Relaxed structures: Ta3W2Mo2

Films of Ta3W2Mo2 were cut with (001), (010) or (100) faces. Each has the bulk's composition, and bare surfaces. Indices refer to the conventional cell of the ordered crystal (P-1). The in-plane lattice was held at the bulk's, and all atoms relaxed.

Ta3W2Mo2 (P-1), relaxed in r2SCAN+rVV10:
{"group": "P-1", "cell": {"a": 2.807, "b": 6.926, "c": 6.93, "alpha": 117.86, "beta": 98.06, "gamma": 97.05}, "sites": [["Mo", "2i", 0.2858, 0.7169, 0.1462], ["Ta", "1a", 0, 0, 0], ["Ta", "2i", 0.421, 0.5685, 0.7162], ["W", "2i", 0.1485, 0.8598, 0.5688]]}

The (001) surface of Ta3W2Mo2 (P-1), 11.9 Å film, relaxed in r2SCAN:
14
Lattice="2.8158 0.0046 0 -0.8602 6.889 0 0 0 24.0848" pbc="T T F"
W 0.061 2.955 6.697
Ta 2.008 5.423 7.336
Mo 1.905 0.961 8.168
Ta 0.96 3.428 9.066
Mo 0.076 5.862 9.906
Ta 0 1.393 10.752
W 1.93 3.904 11.646
W 0.989 6.298 12.438
Ta 0.964 1.915 13.333
Mo 0.027 4.335 14.179
Ta 1.959 6.774 15.018
Mo 1.875 2.352 15.917
Ta 0.912 4.778 16.748
W 0.903 0.353 17.387

The (001) surface of Ta3W2Mo2 (P-1), 11.9 Å film, relaxed in PBEsol:
14
Lattice="2.7926 0 0 -0.8645 6.859 0 0 0 24.0848" pbc="T T F"
W 0.048 2.925 6.724
Ta 1.973 5.384 7.36
Mo 1.884 0.941 8.188
Ta 0.946 3.403 9.086
Mo 0.062 5.831 9.915
Ta 0.001 1.382 10.758
W 1.904 3.881 11.647
W 0.975 6.269 12.438
Ta 0.949 1.91 13.327
Mo 0.024 4.32 14.17
Ta 1.933 6.747 14.999
Mo 1.858 2.35 15.897
Ta 0.905 4.766 16.725
W 0.902 0.367 17.361

The (001) surface of Ta3W2Mo2 (P-1), 11.9 Å film, relaxed in r2SCAN+rVV10:
14
Lattice="2.807 0.0039 0 -0.8594 6.8725 0 0 0 24.0848" pbc="T T F"
W 0.059 2.943 6.704
Ta 1.996 5.408 7.341
Mo 1.895 0.955 8.176
Ta 0.955 3.418 9.072
Mo 0.073 5.847 9.91
Ta 0 1.389 10.756
W 1.923 3.893 11.646
W 0.985 6.283 12.439
Ta 0.96 1.911 13.329
Mo 0.027 4.325 14.175
Ta 1.952 6.758 15.012
Mo 1.872 2.349 15.909
Ta 0.912 4.768 16.744
W 0.901 0.357 17.381

The (010) surface of Ta3W2Mo2 (P-1), 11.9 Å film, relaxed in r2SCAN:
14
Lattice="6.9463 -0.0077 0 -0.3924 2.7883 0 0 0 24.1082" pbc="T T F"
Ta 3.601 2.288 6.621
Mo 1.402 0.108 7.432
W 5.838 0.746 8.195
Ta 3.252 1.322 9.068
W 0.634 1.946 9.878
Mo 5.075 2.506 10.766
Ta 2.903 0.303 11.649
Ta 0.293 0.917 12.459
Mo 4.675 1.495 13.342
W 2.169 2.062 14.231
Ta 6.498 2.678 15.04
W 4.304 0.466 15.913
Mo 1.794 1.112 16.676
Ta 6.149 1.713 17.488

The (010) surface of Ta3W2Mo2 (P-1), 11.9 Å film, relaxed in PBEsol:
14
Lattice="6.9144 0 0 -0.3875 2.7655 0 0 0 24.1082" pbc="T T F"
Ta 3.581 2.269 6.647
Mo 1.399 0.108 7.457
W 5.811 0.747 8.21
Ta 3.238 1.312 9.086
W 0.633 1.927 9.891
Mo 5.053 2.494 10.771
Ta 2.889 0.308 11.651
Ta 0.293 0.906 12.457
Mo 4.656 1.485 13.337
W 2.162 2.052 14.217
Ta 6.471 2.667 15.022
W 4.286 0.467 15.898
Mo 1.783 1.106 16.651
Ta 6.128 1.71 17.461

The (010) surface of Ta3W2Mo2 (P-1), 11.9 Å film, relaxed in r2SCAN+rVV10:
14
Lattice="6.9299 -0.0062 0 -0.3909 2.7796 0 0 0 24.1082" pbc="T T F"
Ta 3.595 2.281 6.627
Mo 1.398 0.109 7.436
W 5.825 0.747 8.203
Ta 3.245 1.319 9.074
W 0.634 1.94 9.883
Mo 5.063 2.499 10.769
Ta 2.895 0.303 11.649
Ta 0.293 0.914 12.459
Mo 4.665 1.491 13.339
W 2.163 2.057 14.225
Ta 6.483 2.671 15.034
W 4.293 0.464 15.906
Mo 1.79 1.107 16.672
Ta 6.132 1.709 17.481

The (100) surface of Ta3W2Mo2 (P-1), 8.1 Å film, relaxed in r2SCAN:
21
Lattice="6.9425 0.0031 0 -3.2479 6.1402 0 0 0 20.6794" pbc="T T F"
Ta 1.887 4.82 6.685
Mo 4.778 1.403 7.092
W 4.425 4.107 7.373
Ta 0.375 0.677 7.583
W -0.036 3.403 8.081
Mo -0.317 6.016 8.396
Ta 2.541 2.64 8.663
Ta 2.185 5.407 9.243
Mo 5.122 1.947 9.54
W -2.185 4.664 9.912
Ta 0.702 1.254 10.34
W 0.341 3.984 10.767
Mo 3.224 0.564 11.139
Ta 2.914 3.244 11.436
Ta 2.557 6.011 12.016
Mo 5.416 2.635 12.283
W -1.808 5.244 12.599
Ta 1.029 1.83 13.097
W 0.673 4.544 13.306
Mo 3.568 1.108 13.587
Ta 3.211 3.831 13.994

The (100) surface of Ta3W2Mo2 (P-1), 8.1 Å film, relaxed in PBEsol:
21
Lattice="6.9133 0 0 -3.2369 6.1099 0 0 0 20.6794" pbc="T T F"
Ta 1.867 4.796 6.711
Mo 4.753 1.389 7.122
W 4.402 4.084 7.391
Ta 0.371 0.672 7.607
W -0.041 3.386 8.094
Mo -0.322 5.992 8.411
Ta 2.527 2.627 8.677
Ta 2.172 5.378 9.254
Mo 5.099 1.936 9.553
W -2.178 4.641 9.917
Ta 0.698 1.247 10.34
W 0.338 3.963 10.762
Mo 3.211 0.558 11.126
Ta 2.901 3.226 11.426
Ta 2.546 5.977 12.002
Mo 5.395 2.612 12.269
W -1.799 5.218 12.586
Ta 1.026 1.822 13.072
W 0.672 4.52 13.289
Mo 3.557 1.105 13.557
Ta 3.206 3.808 13.968

The (100) surface of Ta3W2Mo2 (P-1), 8.1 Å film, relaxed in r2SCAN+rVV10:
21
Lattice="6.9261 0.0025 0 -3.2407 6.1255 0 0 0 20.6794" pbc="T T F"
Ta 1.879 4.803 6.688
Mo 4.763 1.397 7.093
W 4.414 4.095 7.375
Ta 0.375 0.675 7.585
W -0.037 3.393 8.086
Mo -0.318 6.002 8.401
Ta 2.535 2.633 8.669
Ta 2.179 5.393 9.244
Mo 5.109 1.942 9.543
W -2.181 4.652 9.913
Ta 0.7 1.251 10.34
W 0.34 3.974 10.766
Mo 3.218 0.562 11.136
Ta 2.906 3.237 11.435
Ta 2.551 5.997 12.011
Mo 5.404 2.627 12.279
W -1.803 5.234 12.594
Ta 1.025 1.826 13.095
W 0.672 4.534 13.304
Mo 3.563 1.107 13.586
Ta 3.206 3.826 13.991
